Relaxed structures: La3SnO

In La3SnO, every La atom was replaced by Sc or Ba. Each began in the structure of La3SnO, and the atoms and the lattice relaxed within its symmetry.

La3SnO (Pm-3m), relaxed in PBEsol (VASP):
{"group": "Pm-3m", "cell": {"a": 4.986}, "sites": [["La", "3c", 0, 0.5, 0.5], ["O", "1b", 0.5, 0.5, 0.5], ["Sn", "1a", 0, 0, 0]]}

La3SnO (Pm-3m), relaxed in SCAN (VASP):
{"group": "Pm-3m", "cell": {"a": 5.039}, "sites": [["La", "3c", 0, 0.5, 0.5], ["O", "1b", 0.5, 0.5, 0.5], ["Sn", "1a", 0, 0, 0]]}

La3SnO (Pm-3m), relaxed in AM05 (SIESTA):
{"group": "Pm-3m", "cell": {"a": 5.023}, "sites": [["La", "3c", 0, 0.5, 0.5], ["O", "1b", 0.5, 0.5, 0.5], ["Sn", "1a", 0, 0, 0]]}

Sc3SnO (Pm-3m), relaxed in LDA (GPAW):
{"group": "Pm-3m", "cell": {"a": 4.339}, "sites": [["O", "1b", 0.5, 0.5, 0.5], ["Sc", "3c", 0, 0.5, 0.5], ["Sn", "1a", 0, 0, 0]]}

Sc3SnO (Pm-3m), relaxed in AM05 (SIESTA):
{"group": "Pm-3m", "cell": {"a": 4.409}, "sites": [["O", "1b", 0.5, 0.5, 0.5], ["Sc", "3c", 0, 0.5, 0.5], ["Sn", "1a", 0, 0, 0]]}

Ba3SnO (Pm-3m), relaxed in LDA (GPAW):
{"group": "Pm-3m", "cell": {"a": 5.353}, "sites": [["Ba", "3c", 0, 0.5, 0.5], ["O", "1b", 0.5, 0.5, 0.5], ["Sn", "1a", 0, 0, 0]]}

Ba3SnO (Pm-3m), relaxed in SCAN (VASP):
{"group": "Pm-3m", "cell": {"a": 5.46}, "sites": [["Ba", "3c", 0, 0.5, 0.5], ["O", "1b", 0.5, 0.5, 0.5], ["Sn", "1a", 0, 0, 0]]}

Sc3SnO (Pm-3m), held on the lattice of La3SnO, relaxed in r2SCAN (VASP):
{"group": "Pm-3m", "cell": {"a": 5.055}, "sites": [["O", "1b", 0.5, 0.5, 0.5], ["Sc", "3c", 0, 0.5, 0.5], ["Sn", "1a", 0, 0, 0]]}

Sc3SnO (Pm-3m), held on the lattice of La3SnO, relaxed in PBEsol (VASP):
{"group": "Pm-3m", "cell": {"a": 4.986}, "sites": [["O", "1b", 0.5, 0.5, 0.5], ["Sc", "3c", 0, 0.5, 0.5], ["Sn", "1a", 0, 0, 0]]}

Sc3SnO (Pm-3m), held on the lattice of La3SnO, relaxed in LDA (GPAW):
{"group": "Pm-3m", "cell": {"a": 4.949}, "sites": [["O", "1b", 0.5, 0.5, 0.5], ["Sc", "3c", 0, 0.5, 0.5], ["Sn", "1a", 0, 0, 0]]}

Sc3SnO (Pm-3m), held on the lattice of La3SnO, relaxed in SCAN (VASP):
{"group": "Pm-3m", "cell": {"a": 5.039}, "sites": [["O", "1b", 0.5, 0.5, 0.5], ["Sc", "3c", 0, 0.5, 0.5], ["Sn", "1a", 0, 0, 0]]}

Sc3SnO (Pm-3m), held on the lattice of La3SnO, relaxed in AM05 (SIESTA):
{"group": "Pm-3m", "cell": {"a": 5.022}, "sites": [["O", "1b", 0.5, 0.5, 0.5], ["Sc", "3c", 0, 0.5, 0.5], ["Sn", "1a", 0, 0, 0]]}
